Relaxed structures: BaVAs2O8

Hydrostatic pressure was applied to BaVAs2O8. The atoms and the lattice relaxed at each pressure.

BaVAs2O8 (C2/m), spin-polarized, relaxed in PBEsol (VASP):
{"group": "C2/m", "cell": {"a": 8.209, "b": 5.441, "c": 7.702, "beta": 94.62}, "sites": [["As", "4i", 0.1279, 0.5, 0.2997], ["Ba", "2a", 0, 0, 0], ["O", "4i", 0.1888, 0.5, 0.0964], ["O", "4i", 0.2279, 0, 0.5259], ["O", "8j", 0.0058, 0.2432, 0.3173], ["V", "2c", 0, 0, 0.5]]}

BaVAs2O8 (C2/m), at 5 GPa, spin-polarized, relaxed in r2SCAN (VASP):
{"group": "C2/m", "cell": {"a": 7.883, "b": 5.407, "c": 7.541, "beta": 97.1}, "sites": [["As", "4i", 0.1163, 0.5, 0.2983], ["Ba", "2a", 0, 0, 0], ["O", "4i", 0.1802, 0.5, 0.096], ["O", "4i", 0.2375, 0, 0.5164], ["O", "8j", 0.0093, 0.2454, 0.687], ["V", "2c", 0, 0, 0.5]]}

BaVAs2O8 (C2/m), at 5 GPa, spin-polarized, relaxed in PBEsol (VASP):
{"group": "C2/m", "cell": {"a": 7.856, "b": 5.402, "c": 7.47, "beta": 96.81}, "sites": [["As", "4i", 0.1165, 0.5, 0.2969], ["Ba", "2a", 0, 0, 0], ["O", "4i", 0.1805, 0.5, 0.0906], ["O", "4i", 0.2374, 0, 0.5132], ["O", "8j", 0.0118, 0.2435, 0.6883], ["V", "2c", 0, 0, 0.5]]}

BaVAs2O8 (C2/m), at 10 GPa, spin-polarized, relaxed in r2SCAN (VASP):
{"group": "C2/m", "cell": {"a": 7.667, "b": 5.376, "c": 7.364, "beta": 98.75}, "sites": [["As", "4i", 0.1088, 0.5, 0.2961], ["Ba", "2a", 0, 0, 0], ["O", "4i", 0.1758, 0.5, 0.0922], ["O", "4i", 0.2427, 0, 0.5079], ["O", "8j", 0.0212, 0.2459, 0.6911], ["V", "2c", 0, 0, 0.5]]}

BaVAs2O8 (C2/m), at 10 GPa, spin-polarized, relaxed in PBEsol (VASP):
{"group": "C2/m", "cell": {"a": 7.629, "b": 5.368, "c": 7.296, "beta": 98.56}, "sites": [["As", "4i", 0.1086, 0.5, 0.2946], ["Ba", "2a", 0, 0, 0], ["O", "4i", 0.176, 0.5, 0.0868], ["O", "4i", 0.2427, 0, 0.5047], ["O", "8j", 0.0244, 0.2441, 0.6925], ["V", "2c", 0, 0, 0.5]]}

BaVAs2O8 (C2/m), at 15 GPa, spin-polarized, relaxed in r2SCAN (VASP):
{"group": "C2/m", "cell": {"a": 7.519, "b": 5.348, "c": 7.219, "beta": 100.17}, "sites": [["As", "4i", 0.1033, 0.5, 0.2943], ["Ba", "2a", 0, 0, 0], ["O", "4i", 0.1734, 0.5, 0.0894], ["O", "4i", 0.2457, 0, 0.5015], ["O", "8j", 0.0303, 0.2466, 0.6944], ["V", "2c", 0, 0, 0.5]]}

BaVAs2O8 (C2/m), at 15 GPa, spin-polarized, relaxed in PBEsol (VASP):
{"group": "C2/m", "cell": {"a": 7.479, "b": 5.338, "c": 7.149, "beta": 100.07}, "sites": [["As", "4i", 0.1028, 0.5, 0.2926], ["Ba", "2a", 0, 0, 0], ["O", "4i", 0.1736, 0.5, 0.0838], ["O", "4i", 0.2456, 0, 0.4982], ["O", "8j", 0.0339, 0.2449, 0.6959], ["V", "2c", 0, 0, 0.5]]}
